Magnetic moments of Cr4Hf2Si5 (Ibam)

The starting structure is Materials Project mp-1212482.

Method
VASP relaxed the atoms and the lattice in PBE, with PBE PAW potentials (Si, Cr_pv, Hf_pv), a 520 eV cutoff, Gaussian smearing of 0.1 eV and 6×6×6 k-points along the computed cell's own vectors. The spins are collinear and spin–orbit coupling is left out, so no moment has an orbital part. An atom's moment is the part within a sphere round it, so the atoms' moments needn't add up to the cell's.

Computing times, on virtual CPUs of a shared Intel Xeon server
Method | k-points | Work | Runs | Total CPU time
PBE (VASP) | 6×6×6 | 1 cell of 22 atoms, relaxed | 4 | 6.7 h
A total includes any relaxation, mostly from another method's geometry, and further runs for band edges, spin states, other properties or references, whose cells and meshes can differ.

The PBE formation energy is against the pure elements, each relaxed by the same method, and has no fitted corrections. In a test on known compounds, such values lay typically 0.05 eV per atom from measured enthalpies, and over 0.18 in one case of ten. It doesn't show whether the crystal is stable against other compounds.

Structure
The crystal is orthorhombic (Ibam). Its 22-atom cell in fractional coordinates:
a, b, c = 4.927, 7.559, 9.2 Å; α, β, γ = 114.26°, 74.47°, 90°
Si 0.211 0.0804 0.578
Si 0.789 0.9196 0.422
Si 0.711 0.4976 0.578
Si 0.289 0.5024 0.422
Si 0.25 0.5 0
Si 0.75 0.5 0
Si 0.4358 0.9905 0.1284
Si 0.5642 0.0095 0.8716
Si 0.9358 0.138 0.1284
Si 0.0642 0.862 0.8716
Cr 0.5582 0.1918 0.3836
Cr 0.4418 0.8082 0.6164
Cr 0.9418 0.8082 0.6164
Cr 0.0582 0.1918 0.3836
Cr 0.0621 0.1859 0.8758
Cr 0.9379 0.8141 0.1242
Cr 0.5621 0.6899 0.8758
Cr 0.4379 0.3101 0.1242
Hf 0.3586 0.7619 0.2828
Hf 0.6414 0.2381 0.7172
Hf 0.8586 0.5209 0.2828
Hf 0.1414 0.4791 0.7172

Spin moments in μB, in the same order of atoms:
PBE: 0.00 0.00 0.00 0.00 0.00 0.00 0.00 0.00 0.00 0.00 0.00 0.00 0.00 0.00 0.00 0.00 0.00 0.00 0.00 0.00 0.00 0.00

Results
Property | Method and value
Net spin moment of the 22-atom cell | PBE gives 0.00 μB
Formation energy | PBE gives −0.540 eV/atom
Volume | PBE gives 13.57 Å³ per atom

In PBE the state given has no atom with a moment of 0.1 μB or more, and no gap or one of under 0.1 eV. Its spins started with sizes of 3 μB on Cr. The crystal was first relaxed from a start with parallel spins, and two other patterns of signs were then tried at that geometry. Both ended with much the same moments as the first. An order that wasn't tried may lie lower. The relaxation kept the symmetry of the atoms and their starting spins. Any distortions of under 0.02 Å were then averaged out.